Relaxed structures: CeO2

Biaxial strain was applied to CeO2 in the (001) plane. Positive strain is tensile. The atoms and the rest of the lattice relaxed, so that the only stress is the imposed one.

CeO2 (Fm-3m), relaxed in PBEsol (GPAW):
{"group": "Fm-3m", "cell": {"a": 5.405}, "sites": [["Ce", "4a", 0, 0, 0], ["O", "8c", 0.25, 0.25, 0.25]]}

CeO2 (Fm-3m), relaxed in optB86b-vdW+U (VASP):
{"group": "Fm-3m", "cell": {"a": 5.474}, "sites": [["Ce", "4a", 0, 0, 0], ["O", "8c", 0.25, 0.25, 0.25]]}

CeO2 (Fm-3m), relaxed in optB88-vdW (CP2K):
{"group": "Fm-3m", "cell": {"a": 5.507}, "sites": [["Ce", "4a", 0, 0, 0], ["O", "8c", 0.25, 0.25, 0.25]]}

CeO2 (Fm-3m), -0.8% biaxial strain in the (001) plane, relaxed in PBEsol (GPAW):
{"group": "I4/mmm", "cell": {"a": 3.791, "c": 5.432}, "sites": [["Ce", "2a", 0, 0, 0], ["O", "4d", 0, 0.5, 0.25]]}

CeO2 (Fm-3m), -0.8% biaxial strain in the (001) plane, relaxed in r2SCAN (VASP):
{"group": "I4/mmm", "cell": {"a": 3.812, "c": 5.461}, "sites": [["Ce", "2a", 0, 0, 0], ["O", "4d", 0, 0.5, 0.25]]}

CeO2 (Fm-3m), -0.8% biaxial strain in the (001) plane, relaxed in optB88-vdW (CP2K):
{"group": "I4/mmm", "cell": {"a": 3.863, "c": 5.529}, "sites": [["Ce", "2a", 0, 0, 0], ["O", "4d", 0, 0.5, 0.25]]}

CeO2 (Fm-3m), -1.6% biaxial strain in the (001) plane, relaxed in PBEsol (GPAW):
{"group": "I4/mmm", "cell": {"a": 3.761, "c": 5.46}, "sites": [["Ce", "2a", 0, 0, 0], ["O", "4d", 0, 0.5, 0.25]]}

CeO2 (Fm-3m), -1.6% biaxial strain in the (001) plane, relaxed in r2SCAN (VASP):
{"group": "I4/mmm", "cell": {"a": 3.782, "c": 5.488}, "sites": [["Ce", "2a", 0, 0, 0], ["O", "4d", 0, 0.5, 0.25]]}

CeO2 (Fm-3m), -1.6% biaxial strain in the (001) plane, relaxed in optB88-vdW (CP2K):
{"group": "I4/mmm", "cell": {"a": 3.832, "c": 5.553}, "sites": [["Ce", "2a", 0, 0, 0], ["O", "4d", 0, 0.5, 0.25]]}

CeO2 (Fm-3m), -2.4% biaxial strain in the (001) plane, relaxed in PBEsol (GPAW):
{"group": "I4/mmm", "cell": {"a": 3.73, "c": 5.49}, "sites": [["Ce", "2a", 0, 0, 0], ["O", "4d", 0, 0.5, 0.25]]}

CeO2 (Fm-3m), -2.4% biaxial strain in the (001) plane, relaxed in optB86b-vdW+U (VASP):
{"group": "I4/mmm", "cell": {"a": 3.778, "c": 5.562}, "sites": [["Ce", "2a", 0, 0, 0], ["O", "4d", 0, 0.5, 0.25]]}

CeO2 (Fm-3m), -2.4% biaxial strain in the (001) plane, relaxed in r2SCAN (VASP):
{"group": "I4/mmm", "cell": {"a": 3.751, "c": 5.516}, "sites": [["Ce", "2a", 0, 0, 0], ["O", "4d", 0, 0.5, 0.25]]}

CeO2 (Fm-3m), -2.4% biaxial strain in the (001) plane, relaxed in optB88-vdW (CP2K):
{"group": "I4/mmm", "cell": {"a": 3.8, "c": 5.578}, "sites": [["Ce", "2a", 0, 0, 0], ["O", "4d", 0, 0.5, 0.25]]}

CeO2 (Fm-3m), -2.4% biaxial strain in the (001) plane, other dimensions held, relaxed in PBEsol (GPAW):
{"group": "I4/mmm", "cell": {"a": 3.73, "c": 5.405}, "sites": [["Ce", "2a", 0, 0, 0], ["O", "4d", 0, 0.5, 0.25]]}

CeO2 (Fm-3m), -2.4% biaxial strain in the (001) plane, other dimensions held, relaxed in r2SCAN (VASP):
{"group": "I4/mmm", "cell": {"a": 3.751, "c": 5.435}, "sites": [["Ce", "2a", 0, 0, 0], ["O", "4d", 0, 0.5, 0.25]]}

CeO2 (Fm-3m), -2.4% biaxial strain in the (001) plane, other dimensions held, relaxed in optB88-vdW (CP2K):
{"group": "I4/mmm", "cell": {"a": 3.8, "c": 5.507}, "sites": [["Ce", "2a", 0, 0, 0], ["O", "4d", 0, 0.5, 0.25]]}
